Relaxed structures from a DFT study of B on Zr's site in ZrO2 (P21/c)

They can include metastable forms and reference structures, such as a clean host or a free molecule. Learned potentials proposed many of the starting structures, and made any amorphous part.

A periodic cell (BO96Zr47, charge +1), relaxed in r2SCAN:
144
Lattice="-4.2916 10.4506 -5.2504 -4.2916 -10.4506 -5.2504 -6.8758 0 10.5295" pbc="T T T"
O -8.467 -0.179 -10.28
O -8.893 -1.468 -7.728
O -6.823 0.958 -7.378
O -6.919 -4.36 -7.06
Zr -10.29 -0.193 -6.813
Zr -8.124 -2.824 -6.375
Zr -8.142 2.393 -6.394
O -6.374 -1.703 -6.11
O -6.368 3.501 -6.093
O -4.599 -9.243 -5.373
O -4.519 -3.994 -5.363
O -4.503 1.271 -5.382
O -4.473 6.613 -5.386
O -9.666 1.267 -5.309
O -9.175 -1.26 -5.127
O -7.267 1.627 -4.585
O -7.338 -3.479 -4.435
O -7.347 6.984 -4.39
Zr -10.758 -2.37 -4.153
Zr -5.63 2.843 -4.181
Zr -5.635 -7.644 -4.057
Zr -5.621 -2.409 -4.139
Zr -5.678 8.089 -4.078
Zr -8.524 -4.99 -3.723
Zr -3.384 -5.026 -3.726
Zr -8.521 0.217 -3.733
Zr -3.406 0.239 -3.747
Zr -8.545 5.434 -3.712
Zr -3.376 5.471 -3.727
O -6.793 -6.086 -3.425
O -11.955 -0.873 -3.41
O -6.784 -0.893 -3.433
O -6.834 4.308 -3.434
O -4.974 1.353 -2.76
O -4.975 6.507 -2.765
O -10.099 -3.875 -2.725
O -4.939 -3.859 -2.729
O -10.095 1.345 -2.719
O -5.117 -8.978 -2.591
O -4.445 -6.507 -2.493
O -9.615 -1.333 -2.497
O -4.442 -1.333 -2.498
O -9.626 3.879 -2.505
O -4.462 3.884 -2.525
O -7.774 -4.335 -1.797
O -2.605 -4.324 -1.81
O -12.907 0.895 -1.798
O -7.746 0.906 -1.844
O -2.672 0.878 -1.84
O -7.78 6.095 -1.801
Zr -6.048 -5.43 -1.505
Zr -11.181 -0.199 -1.507
Zr -6.033 -0.215 -1.524
Zr -6.041 5.007 -1.524
Zr -8.958 -2.815 -1.089
Zr -3.784 -2.812 -1.092
Zr -8.941 2.392 -1.102
Zr -3.825 2.415 -1.099
Zr -8.941 7.636 -1.09
O -7.23 -6.956 -0.797
O -1.962 -1.764 -0.781
O -12.366 -1.736 -0.804
O -7.235 -1.719 -0.797
O -2.049 3.436 -0.828
O -7.229 3.495 -0.799
O -7.239 8.731 -0.788
O -10.565 -3.919 -0.084
O -5.353 -3.949 -0.109
O -10.523 1.289 -0.095
O -5.397 1.277 -0.115
O -10.528 6.495 -0.113
O -5.383 6.502 -0.116
O -10.048 -6.472 0.134
O -4.892 -6.509 0.113
O -10.05 -1.251 0.141
O -4.895 -1.264 0.12
O -10.041 3.966 0.118
O -4.894 3.969 0.114
O -8.21 -8.711 0.838
O -8.208 -3.485 0.83
O -8.203 1.744 0.826
O -3.088 1.754 0.829
O -8.204 6.978 0.842
O -13.41 -3.341 0.882
O -13.318 1.64 0.886
Zr -6.476 -7.627 1.111
Zr -11.629 -2.364 1.113
Zr -6.477 -2.386 1.115
Zr -6.467 2.837 1.111
Zr -11.56 2.88 1.138
Zr -9.395 -4.994 1.547
Zr -9.379 0.238 1.542
Zr -4.269 0.238 1.544
Zr -9.365 5.442 1.507
O -12.745 -0.586 1.73
O -7.667 -6.1 1.836
O -7.671 -0.872 1.831
O -2.582 -0.876 1.829
B -13.391 0.633 1.818
O -12.801 4.351 1.839
O -7.64 4.358 1.828
O -10.967 -3.862 2.53
O -5.822 -3.889 2.514
O -10.939 1.385 2.538
O -5.845 1.352 2.529
O -10.934 6.547 2.5
O -10.479 -6.585 2.782
O -10.54 -1.334 2.776
O -5.356 -1.347 2.759
O -10.456 3.905 2.753
O -5.309 3.882 2.751
O -10.502 9.084 2.823
O -8.647 -4.37 3.468
O -8.649 0.865 3.478
O -3.522 0.857 3.466
O -8.613 6.076 3.463
Zr -6.906 -5.437 3.73
Zr -12.057 5.035 3.749
Zr -6.851 4.998 3.741
Zr -12.073 -5.472 3.762
Zr -12.006 -0.232 3.814
Zr -6.912 -0.221 3.757
Zr -9.729 7.562 4.1
Zr -9.793 -8.07 4.183
Zr -9.821 -2.853 4.177
Zr -9.795 2.419 4.168
Zr -4.658 2.38 4.164
O -8.094 -1.76 4.439
O -8.067 3.491 4.445
O -8.103 -6.978 4.492
O -6.248 1.274 5.165
O -10.911 -6.574 5.421
O -10.918 -1.283 5.4
O -5.776 -1.269 5.405
O -10.927 4.004 5.379
O -9.066 -3.502 6.083
O -9.072 1.768 6.1
Zr -7.337 -2.416 6.364
Zr -7.328 2.843 6.371
Zr -5.089 0.22 6.796
O -8.545 -0.882 7.033
O -8.499 4.398 7.056
O -6.664 1.348 7.791
Zr -7.839 -0.187 8.897

A periodic cell (BO96Zr47, charge +2, atomic moments summing to 0.9 μB), relaxed in r2SCAN:
144
Lattice="-4.2916 10.4506 -5.2504 -4.2916 -10.4506 -5.2504 -6.8758 0 10.5295" pbc="T T T"
B -7.594 -0.833 -8.842
O -7.476 0.769 -8.669
O -8.566 -1.314 -7.81
O -6.878 1.041 -7.421
O -6.897 -4.299 -7.1
Zr -10.343 -0.201 -6.77
Zr -8.092 -2.857 -6.312
Zr -8.208 2.47 -6.322
O -6.43 -1.635 -5.979
O -6.427 3.508 -6.048
O -4.542 -9.026 -5.511
O -4.538 -3.952 -5.37
O -4.556 1.237 -5.421
O -4.527 6.502 -5.359
O -9.71 1.275 -5.308
O -9.202 -1.266 -5.162
O -7.28 1.584 -4.611
O -7.32 -3.526 -4.454
O -7.331 6.938 -4.441
Zr -5.59 -7.65 -4.166
Zr -5.643 2.813 -4.169
Zr -10.772 -2.384 -4.143
Zr -5.614 -2.392 -4.121
Zr -5.627 8.049 -4.129
Zr -8.536 -5.025 -3.723
Zr -3.388 -5.016 -3.732
Zr -8.533 0.2 -3.72
Zr -3.379 0.212 -3.735
Zr -8.551 5.443 -3.707
Zr -3.406 5.427 -3.732
O -6.814 -6.128 -3.421
O -11.979 -0.876 -3.401
O -6.83 -0.932 -3.375
O -6.861 4.278 -3.415
O -4.953 1.338 -2.761
O -10.106 -3.882 -2.732
O -4.938 -3.877 -2.728
O -10.109 1.328 -2.714
O -4.967 6.589 -2.717
O -5.113 -9.018 -2.597
O -4.471 -6.533 -2.524
O -9.636 -1.339 -2.506
O -4.457 -1.338 -2.497
O -9.665 3.871 -2.489
O -4.498 3.891 -2.514
O -7.737 0.931 -1.865
O -7.775 -4.328 -1.816
O -2.594 -4.326 -1.836
O -2.618 0.9 -1.838
O -7.785 6.109 -1.819
O -12.981 0.885 -1.724
Zr -6.077 -5.435 -1.532
Zr -11.233 -0.212 -1.506
Zr -6.037 -0.222 -1.513
Zr -6.066 4.997 -1.515
Zr -8.965 -2.816 -1.098
Zr -3.784 -2.83 -1.092
Zr -8.955 2.379 -1.111
Zr -3.817 2.404 -1.104
Zr -8.977 7.618 -1.09
O -7.258 -6.946 -0.769
O -12.401 -1.732 -0.764
O -7.249 -1.706 -0.773
O -1.991 -1.719 -0.772
O -7.259 3.499 -0.79
O -2.126 3.545 -0.795
O -7.247 8.719 -0.798
O -12.451 3.394 -0.645
O -5.369 -3.955 -0.11
O -10.543 -3.946 -0.108
O -10.573 1.284 -0.093
O -5.383 1.271 -0.112
O -10.547 6.482 -0.097
O -5.382 6.488 -0.102
O -10.077 -6.485 0.112
O -4.919 -6.512 0.123
O -10.076 -1.268 0.132
O -4.883 -1.274 0.13
O -4.922 3.948 0.118
O -10.049 3.966 0.142
O -8.241 -8.72 0.848
O -8.202 -3.509 0.821
O -8.225 1.719 0.809
O -3.035 1.7 0.795
O -8.205 6.978 0.818
Zr -6.518 -7.641 1.133
Zr -11.647 -2.453 1.089
Zr -6.477 -2.4 1.115
Zr -6.485 2.827 1.109
Zr -11.479 2.902 1.151
Zr -9.398 -5.004 1.522
Zr -9.392 0.204 1.522
Zr -4.236 0.22 1.535
Zr -9.37 5.491 1.543
O -7.691 -0.902 1.839
O -7.67 4.351 1.821
O -7.724 -6.157 1.894
O -13.08 -1.125 1.934
O -2.488 -0.902 1.869
O -12.863 4.217 1.879
O -10.959 -3.893 2.521
O -5.85 -3.911 2.53
O -11.022 1.333 2.488
O -5.816 1.33 2.507
O -10.974 6.565 2.534
O -10.533 -6.565 2.712
O -10.599 -1.341 2.739
O -5.341 3.873 2.746
O -5.352 -1.356 2.757
O -10.465 3.895 2.756
O -10.516 9.125 2.838
O -8.677 0.856 3.441
O -8.621 6.14 3.428
O -8.664 -4.388 3.475
O -3.494 0.865 3.468
Zr -12.095 -5.432 3.749
Zr -6.924 -0.23 3.743
Zr -6.906 5.01 3.724
Zr -6.95 -5.466 3.763
Zr -12.056 -0.273 3.752
Zr -12.081 4.997 3.758
Zr -9.934 -8.005 4.037
Zr -9.829 -2.851 4.178
Zr -9.837 2.375 4.16
Zr -4.687 2.391 4.16
Zr -9.824 7.607 4.179
O -8.124 3.496 4.431
O -8.123 -1.739 4.464
O -6.261 1.266 5.12
O -10.895 -6.487 5.368
O -10.92 -1.286 5.38
O -5.794 -1.278 5.406
O -10.958 3.936 5.379
O -10.755 9.225 5.647
O -9.039 6.869 6.034
O -9.063 -3.519 6.076
O -9.101 1.733 6.051
Zr -7.377 2.839 6.32
Zr -7.365 -2.388 6.4
Zr -5.123 0.203 6.792
O -8.53 -0.867 7.105
O -8.568 4.324 7.093
O -6.694 1.347 7.704
Zr -7.765 -0.139 9.041

A periodic cell (BO48Zr23, charge +1), relaxed in r2SCAN:
72
Lattice="6.0144 -5.2253 -5.2696 6.0144 5.2253 -5.2696 3.4302 0 10.5104" pbc="T T T"
O 8.455 0.831 -7.081
Zr 10.257 -0.194 -6.813
Zr 7.378 2.382 -6.39
O 9.007 -1.83 -5.917
O 10.938 1.266 -5.309
O 6.282 -1.226 -5.192
O 11.421 -1.247 -5.121
O 6.527 4.13 -4.946
O 8.168 1.657 -4.511
Zr 4.745 -2.453 -4.154
Zr 9.859 2.757 -4.191
Zr 9.986 -2.309 -4.145
Zr 4.717 2.897 -4.083
Zr 6.927 0.219 -3.765
O 7.276 -4.313 -3.667
Zr 12.134 0.257 -3.748
O 8.642 -0.974 -3.412
O 5.367 1.316 -2.77
O 10.546 1.349 -2.744
O 5.869 -1.309 -2.566
O 5.045 -3.739 -2.538
O 11.044 -1.308 -2.513
O 5.714 3.832 -2.429
O 7.749 -4.149 -2.274
O 7.737 0.953 -1.888
O 12.93 1.035 -1.945
O 2.498 0.894 -1.771
Zr 4.229 -0.212 -1.56
Zr 9.401 -0.207 -1.545
Zr 14.612 -0.107 -1.542
Zr 6.383 -2.806 -1.171
Zr 6.503 2.396 -1.139
O 3.079 -1.735 -0.789
O 8.164 -1.675 -0.832
O 8.162 3.627 -0.787
O 4.903 1.28 -0.136
O 10.07 1.301 -0.144
O 5.404 -1.29 0.09
O 10.534 -1.258 0.081
O 7.383 -3.683 0.515
O 12.437 1.685 0.739
O 7.259 1.722 0.765
Zr 8.94 -2.384 0.995
Zr 8.961 2.871 1.107
B 1.345 -0.492 1.267
Zr 6.064 0.233 1.483
Zr 11.19 0.247 1.49
O 2.455 -1.055 1.838
O 7.702 -0.966 1.838
O 12.847 -0.936 1.882
O 7.775 4.32 1.884
O 9.673 -3.868 2.367
O 4.479 1.359 2.446
O 9.615 1.365 2.472
O 4.859 -1.301 2.724
O 10.051 -1.314 2.674
O 10.122 3.916 2.783
O 6.835 0.957 3.378
Zr 3.395 -0.194 3.708
Zr 8.513 -0.184 3.729
Zr 10.702 -2.74 3.986
Zr 5.639 -2.798 4.165
Zr 5.711 2.443 4.169
O 7.286 -1.611 4.495
O 7.476 3.605 4.539
O 9.187 -3.749 4.935
O 4.12 1.287 5.038
O 9.217 1.354 5.127
O 4.514 -1.251 5.378
O 6.429 1.761 6.068
Zr 5.245 0.22 6.753
O 6.923 -0.908 7.091

A periodic cell (BO96Zr47, charge +2, atomic moments summing to 0.9 μB), relaxed in r2SCAN:
144
Lattice="-4.2916 10.4506 -5.2504 -4.2916 -10.4506 -5.2504 -6.8758 0 10.5295" pbc="T T T"
B -7.509 0.982 -8.599
O -8.874 1.344 -8.225
O -8.945 -1.499 -7.663
O -6.845 0.862 -7.315
O -6.913 -4.325 -7.089
Zr -10.356 -0.28 -6.775
Zr -8.098 2.441 -6.36
Zr -8.124 -2.85 -6.348
O -6.408 -1.673 -6.12
O -6.376 3.496 -6.077
O -4.689 -9.01 -5.605
O -9.653 1.281 -5.461
O -4.548 -3.925 -5.389
O -4.526 1.292 -5.361
O -4.488 6.581 -5.364
O -9.226 -1.273 -5.092
O -7.294 1.658 -4.543
O -7.34 -3.487 -4.438
O -7.358 6.975 -4.399
Zr -5.611 -7.625 -4.219
Zr -5.627 -2.399 -4.152
Zr -10.782 -2.404 -4.123
Zr -5.635 2.856 -4.142
Zr -5.672 8.042 -4.058
Zr -8.526 -5.017 -3.734
Zr -3.41 -4.995 -3.729
Zr -8.528 0.208 -3.746
Zr -3.399 0.24 -3.736
Zr -8.568 5.44 -3.708
Zr -3.388 5.453 -3.725
O -6.817 -6.117 -3.433
O -12.005 -0.936 -3.361
O -6.804 -0.889 -3.437
O -6.855 4.317 -3.43
O -10.111 1.326 -2.767
O -4.991 1.354 -2.754
O -10.107 -3.894 -2.726
O -4.949 -3.858 -2.739
O -4.983 6.483 -2.75
O -4.501 -6.56 -2.509
O -9.635 -1.347 -2.5
O -4.459 -1.33 -2.502
O -9.646 3.874 -2.497
O -4.491 3.886 -2.523
O -2.678 0.909 -1.863
O -7.768 -4.337 -1.83
O -2.616 -4.307 -1.803
O -12.943 0.893 -1.784
O -7.781 0.89 -1.837
O -7.795 6.118 -1.807
Zr -6.056 -5.441 -1.529
Zr -11.21 -0.212 -1.513
Zr -6.049 -0.207 -1.528
Zr -6.075 5.007 -1.516
Zr -8.926 -2.82 -1.119
Zr -3.786 -2.796 -1.081
Zr -8.98 2.384 -1.102
Zr -3.85 2.423 -1.105
Zr -8.999 7.613 -1.082
O -7.262 -6.919 -0.773
O -7.23 -1.727 -0.801
O -7.271 3.488 -0.8
O -2.149 3.558 -0.821
O -7.297 8.765 -0.756
O -12.417 -1.668 -0.69
O -1.952 -1.707 -0.737
O -10.543 -3.955 -0.111
O -5.361 -3.95 -0.114
O -10.585 1.268 -0.096
O -5.405 1.28 -0.118
O -10.563 6.484 -0.096
O -5.402 6.492 -0.109
O -10.063 -6.487 0.11
O -4.893 -6.515 0.111
O -10.036 -1.284 0.115
O -4.904 -1.263 0.123
O -10.097 3.939 0.147
O -4.937 3.955 0.111
O -8.186 -8.77 0.787
O -8.205 -3.523 0.808
O -8.233 1.709 0.811
O -3.046 1.722 0.773
O -8.223 6.944 0.82
O -13.374 -3.395 0.89
Zr -11.54 -2.553 1.017
O -13.604 1.756 0.995
Zr -6.485 -7.636 1.09
Zr -6.488 -2.395 1.118
Zr -6.5 2.823 1.1
O -14.18 -0.496 1.245
Zr -11.678 2.843 1.155
Zr -9.36 -5.05 1.545
Zr -9.423 0.226 1.517
Zr -4.257 0.243 1.521
Zr -9.412 5.44 1.523
O -7.738 -0.923 1.844
O -2.573 -0.888 1.838
O -7.69 4.336 1.828
O -7.692 -6.171 1.878
O -12.846 4.359 1.866
O -10.928 -3.918 2.516
O -5.848 -3.895 2.525
O -11.029 1.332 2.526
O -5.841 1.332 2.509
O -10.97 6.565 2.525
O -10.513 -6.596 2.749
O -10.829 -1.326 2.654
O -5.341 3.868 2.73
O -5.374 -1.34 2.763
O -10.511 3.881 2.755
O -10.532 9.116 2.853
O -8.703 0.856 3.442
O -3.429 0.954 3.377
O -8.647 -4.363 3.469
O -8.623 6.127 3.463
Zr -12.081 -5.44 3.736
Zr -6.942 -0.223 3.741
Zr -6.894 4.982 3.704
Zr -6.938 -5.48 3.776
Zr -12.065 5.047 3.755
Zr -12.046 -0.153 3.861
Zr -9.894 -8.077 4.146
Zr -4.668 2.381 4.139
Zr -9.791 7.609 4.149
Zr -9.846 -2.85 4.164
Zr -9.82 2.418 4.157
O -8.101 3.49 4.426
O -8.154 -6.988 4.541
O -8.161 -1.72 4.459
O -6.244 1.269 5.113
O -10.947 -6.443 5.376
O -10.927 -1.254 5.381
O -5.822 -1.282 5.41
O -10.944 3.991 5.383
O -10.733 9.391 5.597
O -9.096 -3.491 6.064
O -9.082 1.751 6.062
Zr -7.344 2.835 6.344
Zr -7.378 -2.386 6.393
Zr -5.105 0.209 6.784
O -8.556 -0.861 7.081
O -8.529 4.368 7.056
O -6.669 1.326 7.692
Zr -7.831 -0.105 8.969

A periodic cell (BO48Zr23, charge +2, atomic moments summing to 0.9 μB), relaxed in r2SCAN:
72
Lattice="6.0144 -5.2253 -5.2696 6.0144 5.2253 -5.2696 3.4302 0 10.5104" pbc="T T T"
O 8.513 0.78 -7.09
Zr 10.365 -0.216 -6.914
Zr 7.435 -2.782 -6.377
Zr 7.427 2.253 -6.437
O 9.082 -1.76 -6.088
O 10.873 1.296 -5.354
O 11.416 -1.248 -5.208
O 6.235 -1.365 -5.133
O 6.117 5.106 -4.966
O 8.12 -3.572 -4.412
O 8.019 1.843 -4.419
Zr 9.916 -2.35 -4.178
Zr 9.784 2.848 -4.174
Zr 11.992 0.256 -3.816
Zr 6.91 0.185 -3.745
O 8.667 -0.878 -3.497
O 5.3 1.23 -2.758
O 10.455 1.364 -2.772
O 5.185 -3.784 -2.633
O 5.72 3.714 -2.552
O 5.828 -1.312 -2.51
O 11.012 -1.331 -2.542
O 7.774 -4.252 -2.124
O 7.668 0.863 -1.866
O 12.795 0.918 -1.941
Zr 14.412 -0.261 -1.753
O 2.5 0.868 -1.796
Zr 9.38 -0.238 -1.563
Zr 4.234 -0.22 -1.489
Zr 6.435 -2.834 -1.162
Zr 6.478 2.368 -1.164
O 8.218 3.483 -0.883
O 3.027 -1.759 -0.809
O 8.19 -1.735 -0.838
O 10.052 1.237 -0.149
O 4.906 1.278 -0.116
O 5.379 -1.289 0.115
O 10.536 -1.317 0.078
O 7.3 -3.629 0.636
O 7.244 1.682 0.777
O 12.393 1.669 0.778
Zr 8.938 -2.426 1.052
Zr 8.951 2.749 1.079
Zr 6.052 0.205 1.522
Zr 11.181 0.158 1.477
O 2.694 -0.574 1.71
O 7.72 4.283 1.733
O 7.735 -0.967 1.839
O 12.893 -0.926 1.781
B 2.071 0.655 1.811
O 9.603 -3.911 2.522
O 9.621 1.274 2.467
O 4.514 1.38 2.52
O 10.109 -1.39 2.725
O 4.894 -1.335 2.772
O 10.063 3.823 2.819
O 6.816 0.853 3.45
Zr 8.521 -0.276 3.726
Zr 3.426 -0.248 3.812
Zr 5.643 2.381 4.146
Zr 5.605 -2.84 4.161
O 7.348 -1.781 4.475
O 7.488 3.426 4.488
O 9.062 -4.138 5.135
O 4.074 1.235 5.144
O 9.225 1.284 5.127
O 4.516 -1.311 5.425
O 6.333 1.71 6.115
Zr 8.016 2.731 6.435
Zr 8.05 -2.384 6.458
Zr 5.151 0.18 6.835
O 6.863 -0.924 7.129

A periodic cell (BO48Zr23, charge +2, net moment 1 μB), relaxed in HSE06:
72
Lattice="6.0144 -5.2253 -5.2696 6.0144 5.2253 -5.2696 3.4302 0 10.5104" pbc="T T T"
O 8.548 0.891 -7.118
Zr 10.253 -0.179 -6.822
Zr 7.379 2.404 -6.375
O 9.02 -1.804 -5.93
O 10.924 1.309 -5.359
O 6.27 -1.222 -5.198
O 11.429 -1.216 -5.205
O 6.429 4.007 -4.874
O 8.168 1.633 -4.54
Zr 10.021 -2.276 -4.173
Zr 9.808 2.791 -4.189
Zr 6.933 0.214 -3.768
Zr 12.147 0.285 -3.769
B 6.997 4.39 -3.588
O 7.095 -4.461 -3.396
O 8.635 -0.993 -3.415
O 5.385 1.374 -2.764
O 10.553 1.358 -2.771
O 5.195 -3.793 -2.625
O 5.825 -1.286 -2.562
O 11.047 -1.299 -2.555
O 6.014 3.918 -2.567
O 7.708 -4.173 -2.202
O 12.927 1.039 -1.962
O 7.757 0.947 -1.907
O 2.512 0.939 -1.813
Zr 4.204 -0.181 -1.569
Zr 9.427 -0.206 -1.57
Zr 14.593 -0.101 -1.534
Zr 6.383 -2.719 -1.118
Zr 6.563 2.364 -1.121
O 3.063 -1.699 -0.771
O 8.169 -1.654 -0.827
O 8.18 3.619 -0.735
O 10.107 1.29 -0.155
O 4.938 1.3 -0.146
O 5.385 -1.265 0.094
O 10.547 -1.257 0.065
O 7.351 -3.612 0.553
O 7.289 1.708 0.742
O 12.476 1.665 0.707
Zr 8.949 -2.362 0.994
Zr 8.971 2.882 1.123
Zr 6.064 0.246 1.485
Zr 11.228 0.251 1.48
O 7.71 -0.947 1.835
O 2.358 -1.129 1.931
O 12.924 -0.96 1.922
O 7.781 4.339 1.878
O 9.68 -3.847 2.359
O 4.465 1.369 2.422
O 9.682 1.369 2.465
O 4.848 -1.297 2.719
O 10.068 -1.29 2.66
O 10.101 3.933 2.811
O 6.841 0.975 3.344
Zr 3.408 -0.238 3.722
Zr 8.511 -0.178 3.697
Zr 10.702 -2.729 3.958
Zr 5.681 2.431 4.139
Zr 5.645 -2.811 4.153
O 7.289 -1.602 4.493
O 7.431 3.61 4.518
O 9.231 -3.745 4.935
O 4.095 1.283 5.021
O 9.219 1.327 5.1
O 4.518 -1.257 5.384
O 6.417 1.727 6.002
Zr 8.162 -2.401 6.303
Zr 8.125 2.846 6.351
Zr 5.231 0.23 6.747
O 6.901 -0.903 7.101

A periodic cell (BO48Zr23, charge +1), relaxed in HSE06:
72
Lattice="6.0144 -5.2253 -5.2696 6.0144 5.2253 -5.2696 3.4302 0 10.5104" pbc="T T T"
O 8.493 0.794 -7.088
Zr 10.325 -0.234 -6.876
Zr 7.392 -2.849 -6.368
Zr 7.426 2.276 -6.442
O 9.044 -1.767 -6.034
O 10.896 1.284 -5.334
O 11.401 -1.257 -5.174
O 6.218 -1.333 -5.13
O 6.083 5.078 -5.079
O 8.152 -3.597 -4.41
O 8.037 1.841 -4.431
Zr 9.894 -2.349 -4.177
Zr 9.799 2.838 -4.185
Zr 6.899 0.198 -3.752
Zr 12.024 0.239 -3.784
O 8.652 -0.88 -3.473
O 5.312 1.241 -2.785
O 10.473 1.359 -2.773
O 5.155 -3.787 -2.591
O 5.831 -1.326 -2.514
O 10.988 -1.329 -2.526
O 5.661 3.701 -2.492
O 7.773 -4.265 -2.143
O 7.666 0.873 -1.873
O 12.812 0.932 -1.933
O 2.531 0.882 -1.836
Zr 14.477 -0.202 -1.669
Zr 9.371 -0.235 -1.56
Zr 4.242 -0.229 -1.519
Zr 6.427 -2.847 -1.159
Zr 6.471 2.362 -1.153
O 8.199 3.508 -0.861
O 3.053 -1.766 -0.813
O 8.184 -1.737 -0.833
O 10.046 1.237 -0.154
O 4.919 1.266 -0.132
O 5.381 -1.294 0.115
O 10.52 -1.317 0.09
O 7.31 -3.642 0.621
O 7.25 1.68 0.771
O 12.362 1.671 0.788
Zr 8.938 -2.427 1.046
Zr 8.937 2.782 1.095
Zr 6.059 0.21 1.516
Zr 11.162 0.162 1.485
O 2.702 -0.592 1.723
O 7.733 -0.973 1.84
O 12.844 -0.951 1.835
B 2.067 0.63 1.804
O 7.725 4.276 1.785
O 9.639 -3.921 2.465
O 9.622 1.277 2.459
O 4.536 1.376 2.503
O 10.08 -1.404 2.745
O 4.886 -1.343 2.773
O 10.072 3.818 2.801
O 6.827 0.86 3.426
Zr 8.519 -0.283 3.732
Zr 3.43 -0.25 3.799
Zr 5.662 2.382 4.139
Zr 5.606 -2.852 4.172
O 7.321 -1.76 4.486
O 7.458 3.45 4.489
O 9.121 -4.003 5.087
O 4.097 1.236 5.113
O 9.243 1.304 5.11
O 4.501 -1.307 5.418
O 6.37 1.703 6.077
Zr 8.073 -2.443 6.439
Zr 8.018 2.799 6.418
Zr 5.19 0.179 6.811
O 6.879 -0.943 7.121

A periodic cell (BO48Zr23, charge -1), relaxed in HSE06:
72
Lattice="6.0144 -5.2253 -5.2696 6.0144 5.2253 -5.2696 3.4302 0 10.5104" pbc="T T T"
O 8.453 0.832 -7.06
Zr 10.246 -0.218 -6.838
Zr 7.296 -2.882 -6.368
Zr 7.296 2.425 -6.358
O 9.017 -1.756 -6
O 10.896 1.286 -5.312
O 6.145 3.833 -5.295
O 6.249 -1.308 -5.13
O 11.394 -1.254 -5.131
O 8.141 -3.625 -4.416
O 8.069 1.803 -4.406
Zr 9.867 -2.332 -4.18
Zr 9.803 2.826 -4.199
Zr 6.892 0.206 -3.755
Zr 12.066 0.23 -3.729
O 8.634 -0.887 -3.441
O 5.346 1.284 -2.781
O 10.488 1.356 -2.751
O 5.163 -3.791 -2.582
O 5.859 -1.331 -2.525
O 10.952 -1.319 -2.514
O 5.648 3.756 -2.435
O 7.789 -4.252 -2.13
O 12.856 0.95 -1.915
O 2.537 0.876 -1.839
O 7.675 0.894 -1.846
Zr 4.243 -0.239 -1.556
Zr 9.362 -0.226 -1.532
Zr 14.588 -0.224 -1.523
Zr 6.413 -2.852 -1.154
Zr 6.453 2.387 -1.151
O 3.057 -1.754 -0.803
O 8.173 -1.739 -0.83
O 8.191 3.547 -0.846
O 4.919 1.267 -0.141
O 10.054 1.264 -0.136
O 5.388 -1.288 0.098
O 10.477 -1.285 0.127
O 7.307 -3.638 0.627
O 7.249 1.713 0.769
O 12.385 1.68 0.772
Zr 8.94 -2.418 1.064
Zr 8.951 2.833 1.095
Zr 6.06 0.237 1.502
Zr 11.179 0.21 1.543
O 2.687 -0.608 1.742
O 7.716 -0.958 1.825
O 12.849 -0.916 1.842
B 2.086 0.63 1.824
O 7.749 4.29 1.85
O 9.674 -3.911 2.432
O 9.588 1.343 2.486
O 4.509 1.367 2.485
O 4.894 -1.345 2.749
O 10.12 3.877 2.691
O 10.047 -1.384 2.754
O 6.824 0.905 3.388
Zr 8.513 -0.258 3.745
Zr 3.456 -0.245 3.797
Zr 5.634 -2.86 4.166
Zr 5.65 2.408 4.158
O 7.277 -1.678 4.486
O 7.225 3.611 4.491
O 9.1 -3.841 4.975
O 9.206 1.208 5.124
O 4.077 1.253 5.106
O 4.519 -1.283 5.377
O 6.419 1.705 6.021
Zr 8.154 -2.504 6.369
Zr 8.145 2.9 6.352
Zr 5.252 0.21 6.775
O 6.929 -0.937 7.096

A periodic cell (BO48Zr23, net moment 1 μB), relaxed in HSE06:
72
Lattice="6.0144 -5.2253 -5.2696 6.0144 5.2253 -5.2696 3.4302 0 10.5104" pbc="T T T"
O 8.463 0.837 -7.072
Zr 10.265 -0.215 -6.838
Zr 7.318 -2.86 -6.37
Zr 7.314 2.356 -6.394
O 9.03 -1.749 -6.005
O 10.884 1.294 -5.323
O 6.022 3.855 -5.271
O 6.247 -1.306 -5.132
O 11.397 -1.245 -5.143
O 8.147 -3.609 -4.409
O 8.039 1.817 -4.416
Zr 9.88 -2.335 -4.183
Zr 9.785 2.831 -4.196
Zr 4.637 2.816 -4.051
Zr 6.899 0.192 -3.752
Zr 12.048 0.243 -3.756
O 8.656 -0.876 -3.449
O 5.333 1.257 -2.765
O 10.481 1.363 -2.756
O 5.168 -3.8 -2.589
O 5.851 -1.337 -2.525
O 10.99 -1.322 -2.512
O 5.647 3.733 -2.437
O 7.792 -4.239 -2.125
O 12.832 0.943 -1.915
O 2.533 0.885 -1.846
O 7.674 0.886 -1.847
Zr 14.565 -0.118 -1.605
Zr 4.229 -0.248 -1.545
Zr 9.375 -0.219 -1.542
Zr 6.42 -2.844 -1.158
Zr 6.468 2.371 -1.135
O 3.012 -1.743 -0.795
O 8.186 -1.729 -0.835
O 8.192 3.535 -0.847
O 4.92 1.263 -0.135
O 10.046 1.261 -0.132
O 5.367 -1.293 0.096
O 10.518 -1.291 0.103
O 7.301 -3.617 0.63
O 7.239 1.721 0.788
O 12.387 1.667 0.766
Zr 8.942 -2.404 1.043
Zr 8.938 2.835 1.104
Zr 6.054 0.225 1.503
Zr 11.169 0.202 1.522
O 2.664 -0.598 1.737
O 7.721 -0.954 1.818
O 12.84 -0.934 1.844
B 2.085 0.649 1.828
O 7.755 4.336 1.807
O 9.671 -3.905 2.416
O 9.597 1.332 2.482
O 4.519 1.376 2.495
O 10.052 -1.381 2.743
O 4.878 -1.339 2.747
O 10.104 3.875 2.723
O 6.817 0.889 3.4
Zr 8.51 -0.269 3.744
Zr 3.44 -0.246 3.795
Zr 5.651 2.383 4.138
Zr 5.612 -2.846 4.173
O 7.276 -1.691 4.481
O 7.424 3.525 4.46
O 9.119 -3.837 4.963
O 9.209 1.211 5.127
O 4.092 1.252 5.092
O 4.51 -1.29 5.387
O 6.386 1.71 6.029
Zr 8.151 -2.507 6.365
Zr 5.242 0.183 6.782
O 6.92 -0.948 7.101
